Relaxed structures: Ba2BiTaS6

In Ba2BiTaS6 at 4 GPa, every Bi atom was replaced by Y or La. Each began in the structure of Ba2BiTaS6, and the atoms and the lattice relaxed at 4 GPa within its symmetry.

Ba2YTaS6 (Fm-3m), at 4 GPa, relaxed in PBEsol (VASP):
{"group": "Fm-3m", "cell": {"a": 9.854}, "sites": [["Ba", "8c", 0.25, 0.25, 0.25], ["S", "24e", 0, 0, 0.2589], ["Ta", "4b", 0, 0, 0.5], ["Y", "4a", 0, 0, 0]]}

Ba2LaTaS6 (Fm-3m), at 4 GPa, relaxed in PBEsol (VASP):
{"group": "Fm-3m", "cell": {"a": 10.072}, "sites": [["Ba", "8c", 0.25, 0.25, 0.25], ["La", "4a", 0, 0, 0], ["S", "24e", 0, 0, 0.2642], ["Ta", "4b", 0, 0, 0.5]]}
